Relaxed structures: Ir2AgAuSn8

Shear strain was applied to Ir2AgAuSn8 between [001] and [100]. The strain is the decrease of the right angle between them, in hundredths of a radian. Indices refer to the conventional cell of the ordered crystal (I4/mmm). On the tetragonal axes of the simpler crystal in which Ag and Au aren't told apart, [001] is of the type <001> and [100] is of the type <110>. Only the atoms relaxed in the strained cells.

Ir2AgAuSn8 (I4/mmm), +2.25% shear strain between [001] and [100], relaxed in r2SCAN:
{"group": "C2/m", "cell": {"a": 14.59, "b": 6.499, "c": 6.499, "beta": 115.16}, "sites": [["Ag", "2b", 0, 0.5, 0], ["Au", "2c", 0, 0, 0.5], ["Ir", "4i", 0.25, 0, 0.2502], ["Sn", "8j", 0.1312, 0.2518, 0.3824], ["Sn", "8j", 0.1313, 0.2478, 0.882]]}

Ir2AgAuSn8 (I4/mmm), +2.25% shear strain between [001] and [100], relaxed in PBEsol:
{"group": "C2/m", "cell": {"a": 14.507, "b": 6.469, "c": 6.47, "beta": 115.19}, "sites": [["Ag", "2b", 0, 0.5, 0], ["Au", "2c", 0, 0, 0.5], ["Ir", "4i", 0.25, 0, 0.2502], ["Sn", "8j", 0.1309, 0.252, 0.3818], ["Sn", "8j", 0.1309, 0.248, 0.8818]]}

Ir2AgAuSn8 (I4/mmm), +2.25% shear strain between [001] and [100], relaxed in r2SCAN+SOC:
{"group": "C2/m", "cell": {"a": 14.567, "b": 6.5, "c": 6.501, "beta": 115.21}, "sites": [["Ag", "2b", 0, 0.5, 0], ["Au", "2c", 0, 0, 0.5], ["Ir", "4i", 0.25, 0, 0.25], ["Sn", "8j", 0.1311, 0.2516, 0.3824], ["Sn", "8j", 0.1311, 0.2477, 0.8817]]}

Ir2AgAuSn8 (I4/mmm), +2.25% shear strain between [001] and [100], relaxed in HSE06:
{"group": "C2/m", "cell": {"a": 14.572, "b": 6.486, "c": 6.486, "beta": 115.14}, "sites": [["Ag", "2b", 0, 0.5, 0], ["Au", "2c", 0, 0, 0.5], ["Ir", "4i", 0.25, 0, 0.2503], ["Sn", "8j", 0.1316, 0.2516, 0.3829], ["Sn", "8j", 0.1316, 0.2477, 0.8822]]}

Ir2AgAuSn8 (I4/mmm), +4.5% shear strain between [001] and [100], relaxed in r2SCAN:
{"group": "C2/m", "cell": {"a": 14.46, "b": 6.499, "c": 6.501, "beta": 114.11}, "sites": [["Ag", "2b", 0, 0.5, 0], ["Au", "2c", 0, 0, 0.5], ["Ir", "4i", 0.25, 0, 0.2501], ["Sn", "8j", 0.1313, 0.2538, 0.3834], ["Sn", "8j", 0.1314, 0.2459, 0.8831]]}

Ir2AgAuSn8 (I4/mmm), +4.5% shear strain between [001] and [100], relaxed in PBEsol:
{"group": "C2/m", "cell": {"a": 14.377, "b": 6.469, "c": 6.471, "beta": 114.14}, "sites": [["Ag", "2b", 0, 0.5, 0], ["Au", "2c", 0, 0, 0.5], ["Ir", "4i", 0.25, 0, 0.2501], ["Sn", "8j", 0.131, 0.2541, 0.3827], ["Sn", "8j", 0.131, 0.2459, 0.8828]]}

Ir2AgAuSn8 (I4/mmm), +4.5% shear strain between [001] and [100], relaxed in r2SCAN+SOC:
{"group": "C2/m", "cell": {"a": 14.437, "b": 6.5, "c": 6.502, "beta": 114.16}, "sites": [["Ag", "2b", 0, 0.5, 0], ["Au", "2c", 0, 0, 0.5], ["Ir", "4i", 0.2499, 0, 0.2499], ["Sn", "8j", 0.1311, 0.2536, 0.3834], ["Sn", "8j", 0.1312, 0.2456, 0.8827]]}

Ir2AgAuSn8 (I4/mmm), +4.5% shear strain between [001] and [100], relaxed in HSE06:
{"group": "C2/m", "cell": {"a": 14.442, "b": 6.486, "c": 6.488, "beta": 114.09}, "sites": [["Ag", "2b", 0, 0.5, 0], ["Au", "2c", 0, 0, 0.5], ["Ir", "4i", 0.25, 0, 0.2502], ["Sn", "8j", 0.1317, 0.2535, 0.384], ["Sn", "8j", 0.1317, 0.2458, 0.8834]]}

Ir2AgAuSn8 (I4/mmm), +6.75% shear strain between [001] and [100], relaxed in r2SCAN:
{"group": "C2/m", "cell": {"a": 14.33, "b": 6.499, "c": 6.503, "beta": 113.05}, "sites": [["Ag", "2b", 0, 0.5, 0], ["Au", "2c", 0, 0, 0.5], ["Ir", "4i", 0.2499, 0, 0.2498], ["Sn", "8j", 0.1314, 0.256, 0.3846], ["Sn", "8j", 0.1315, 0.2437, 0.8843]]}

Ir2AgAuSn8 (I4/mmm), +6.75% shear strain between [001] and [100], relaxed in PBEsol:
{"group": "C2/m", "cell": {"a": 14.248, "b": 6.469, "c": 6.473, "beta": 113.09}, "sites": [["Ag", "2b", 0, 0.5, 0], ["Au", "2c", 0, 0, 0.5], ["Ir", "4i", 0.2499, 0, 0.2497], ["Sn", "8j", 0.1311, 0.2435, 0.8837], ["Sn", "8j", 0.1311, 0.2565, 0.3837]]}

Ir2AgAuSn8 (I4/mmm), +6.75% shear strain between [001] and [100], relaxed in r2SCAN+SOC:
{"group": "C2/m", "cell": {"a": 14.308, "b": 6.5, "c": 6.504, "beta": 113.11}, "sites": [["Ag", "2b", 0, 0.5, 0], ["Au", "2c", 0, 0, 0.5], ["Ir", "4i", 0.2499, 0, 0.2497], ["Sn", "8j", 0.1312, 0.2559, 0.3843], ["Sn", "8j", 0.1313, 0.2434, 0.8836]]}

Ir2AgAuSn8 (I4/mmm), +6.75% shear strain between [001] and [100], relaxed in HSE06:
{"group": "C2/m", "cell": {"a": 14.313, "b": 6.486, "c": 6.49, "beta": 113.03}, "sites": [["Ag", "2b", 0, 0.5, 0], ["Au", "2c", 0, 0, 0.5], ["Ir", "4i", 0.2499, 0, 0.2498], ["Sn", "8j", 0.1318, 0.2556, 0.3853], ["Sn", "8j", 0.1318, 0.2437, 0.8846]]}
